Relaxed structures: TaRhCo2

The amount of Ni in TaRhCo2 was varied, by putting it in place of one Rh atom in cells of 32 and 16 atoms. In each cell the atoms and the lattice relaxed.

Ni substituting for Rh in TaRhCo2 (P4/mmm), 12.5% Ni, relaxed in r2SCAN (VASP):
{"group": "I4/mmm", "cell": {"a": 7.426, "c": 14.598}, "sites": [["Co", "16n", 0, 0.2466, 0.3764], ["Co", "16n", 0, 0.2502, 0.1248], ["Ni", "2b", 0, 0, 0.5], ["Rh", "2a", 0, 0, 0], ["Rh", "4c", 0, 0.5, 0], ["Rh", "4d", 0, 0.5, 0.25], ["Rh", "4e", 0, 0, 0.2504], ["Ta", "8f", 0.25, 0.25, 0.25], ["Ta", "8h", 0.2479, 0.2479, 0.5]]}

Ni substituting for Rh in TaRhCo2 (P4/mmm), 12.5% Ni, relaxed in PBEsol (VASP):
{"group": "I4/mmm", "cell": {"a": 7.397, "c": 14.5}, "sites": [["Co", "16n", 0, 0.2467, 0.3762], ["Co", "16n", 0, 0.2501, 0.1247], ["Ni", "2b", 0, 0, 0.5], ["Rh", "2a", 0, 0, 0], ["Rh", "4c", 0, 0.5, 0], ["Rh", "4d", 0, 0.5, 0.25], ["Rh", "4e", 0, 0, 0.2504], ["Ta", "8f", 0.25, 0.25, 0.25], ["Ta", "8h", 0.2478, 0.2478, 0.5]]}

Ni substituting for Rh in TaRhCo2 (P4/mmm), 25% Ni, relaxed in r2SCAN (VASP):
{"group": "I4/mmm", "cell": {"a": 7.411, "c": 7.267}, "sites": [["Co", "16n", 0, 0.2467, 0.2475], ["Ni", "2a", 0, 0, 0], ["Rh", "2b", 0, 0, 0.5], ["Rh", "4c", 0, 0.5, 0], ["Ta", "8h", 0.2476, 0.2476, 0]]}

Ni substituting for Rh in TaRhCo2 (P4/mmm), 25% Ni, relaxed in PBEsol (VASP):
{"group": "I4/mmm", "cell": {"a": 7.38, "c": 7.223}, "sites": [["Co", "16n", 0, 0.2468, 0.2478], ["Ni", "2a", 0, 0, 0], ["Rh", "2b", 0, 0, 0.5], ["Rh", "4c", 0, 0.5, 0], ["Ta", "8h", 0.2475, 0.2475, 0]]}
